Crystal record: Mg4ScZn5 (P4/mmm)

The starting structure is a calculated one from the Alexandria database (agm003645090).

r2SCAN: meta-GGA DFT (our DFT code), gave the structure
HSE06: hybrid DFT (our DFT code), at the r2SCAN geometry
PBEsol: plane-wave DFT (our DFT code), relaxed for itself
MACE-MPA-0: machine-learned potential, relaxed for itself

Computing times, on virtual CPUs of a shared AMD EPYC server
Method | k-points | One run
r2SCAN (our DFT code) | 10×10×2 | 47 s on 1 CPU
r2SCAN (VASP) | 10×10×2 | not given
PBEsol (our DFT code) | 10×10×2 | 34 s on 1 CPU
r2SCAN (our DFT code, second run) | 10×10×2 | 43 s on 1 CPU
HSE06 (our DFT code) | 10×10×2 | 42 s on 6 CPUs
HISS (our DFT code) | 10×10×2 | 44 s on 6 CPUs
MACE-MPA-0 | n/a | under 1 s on 1 CPU
One run is the wall time to compute the 10-atom cell from scratch, at fixed geometry with those k-points, plus any analysis of its bands, orbitals and charges, which differs between methods.

HSE06 tends to make a metal's bands too wide and its moments too large, so a GGA is often nearer to measurement. The density of states is a broadened average over interpolated bands, and can be 20% or more from the value at the Fermi level itself.

Tetragonal, P4/mmm (No. 123), with a = 3.264 Å, c = 16.437 Å
Mg 2g (0, 0, 0.2029), 2g (0, 0, 0.4011)
Sc 1a (0, 0, 0)
Zn 1d (1/2, 1/2, 1/2), 2h (1/2, 1/2, 0.1050), 2h (1/2, 1/2, 0.3020)

At 0 K, PBEsol finds no imaginary vibration at the zone centre, though MACE-MPA-0 finds it unstable, with imaginary vibration in a supercell of 40 atoms (down to 39i cm⁻¹).

Property | r2SCAN | HSE06 | PBEsol | MACE-MPA-0
Formation energy (eV/atom) | −0.149 | n/a | −0.135 | −0.146
Volume per atom (Å³) | 17.51 | n/a | 17.32 | 17.94
Bulk modulus (GPa) | n/a | n/a | 60 | 46
Density of states at E_F (states/eV per atom) | 0.37 | 0.30 | 0.41 | n/a
Shear modulus (GPa) | n/a | n/a | 31 | 21
Debye temperature from elasticity (K) | n/a | n/a | 336 | 281
Highest phonon at Γ (cm⁻¹) | n/a | n/a | 244 | 201

It has no band gap in r2SCAN, and the states at the Fermi level are mainly Sc d and Zn p. It has none in HSE06 or HISS either. With 14×14×3 k-points in place of 10×10×2, r2SCAN gives a density of states at E_F of 0.41 states/eV per atom.